Relaxed structures: AgMg2GaS4

In AgMg2GaS4, one Ag atom in 4 was replaced by Li or Au. All runs used one cell of 32 atoms, in which the atoms and the lattice relaxed.

AgMg2GaS4 (Pmn21), relaxed in PBEsol (VASP):
{"group": "Pmn2_1", "cell": {"a": 8.003, "b": 6.741, "c": 6.456}, "sites": [["Ag", "2a", 0, 0.3366, 0.511], ["Ga", "2a", 0, 0.6769, 0.0095], ["Mg", "4b", 0.2481, 0.175, 0.0109], ["S", "2a", 0, 0.3562, 0.8993], ["S", "2a", 0, 0.6835, 0.3625], ["S", "4b", 0.2346, 0.8308, 0.8901]]}

Li substituting for Ag in AgMg2GaS4 (Pmn21), 1 in 4, relaxed in PBEsol (VASP):
32
Lattice="0 6.7372 6.4222 0 -6.7448 6.4302 7.9942 -0.0038 6.4262" pbc="T T T"
Ag 0.003 -2.27 3.149
Mg 2.033 1.191 3.169
S 2.133 -1.146 3.908
Mg 1.986 -1.185 6.359
Mg 6.008 -1.185 6.359
Ga 0.007 2.173 6.364
Li 3.997 2.288 6.399
S 1.912 1.157 7.093
S 6.082 1.157 7.093
S 0.001 4.339 7.065
S 1.872 -5.596 7.151
S 3.997 -2.153 7.321
Mg 2.01 1.165 9.542
Mg 5.984 1.165 9.542
Ga 3.997 4.543 9.545
Ga 3.997 -2.196 9.601
S 2.118 -1.143 10.345
S 5.876 -1.143 10.345
S 3.997 2.383 10.265
S 5.862 5.591 10.33
S 3.997 -4.333 10.384
S 0.007 2.123 10.513
S 7.987 2.123 10.513
Ga 7.987 -4.572 12.794
Mg 1.988 -1.175 12.793
Mg 6.006 -1.175 12.793
Ag 3.997 2.252 12.768
S 7.993 -2.406 13.495
S 6.122 1.141 13.574
S 3.997 -2.199 13.696
Ag 7.991 -2.278 16.002
Mg 5.961 1.183 16.021

Au substituting for Ag in AgMg2GaS4 (Pmn21), 1 in 4, relaxed in PBEsol (VASP):
32
Lattice="0 6.7417 6.4634 0 -6.7327 6.454 7.9866 0.0045 6.4587" pbc="T T T"
Mg 2.011 1.188 3.163
S 2.119 -1.133 3.926
S -0.001 2.147 4.116
Au 3.993 2.088 6.346
Ga 0.01 -4.537 6.387
Mg 2.003 -1.154 6.374
Mg 5.984 -1.154 6.374
S 0.017 -2.379 7.099
S 1.867 -5.602 7.171
S 1.872 1.163 7.177
S 6.114 1.163 7.177
S 3.993 -2.127 7.359
Ag 0.006 -2.25 9.604
Ag 7.981 -2.25 9.604
Ga 3.993 -2.149 9.637
Mg 2.024 1.201 9.63
Mg 5.963 1.201 9.63
Ga 3.993 4.568 9.61
S 3.993 -4.32 10.341
S 2.116 -1.119 10.407
S 5.87 -1.119 10.407
S 3.993 2.421 10.371
S 5.867 5.608 10.39
S 0.001 2.152 10.575
Mg 1.996 -1.185 12.857
Mg 5.991 -1.185 12.857
Ga 7.977 2.204 12.85
Ag 3.993 2.272 12.878
S 6.119 1.139 13.635
S 7.97 4.363 13.563
S 3.993 -2.201 13.788
Mg 5.975 1.197 16.081
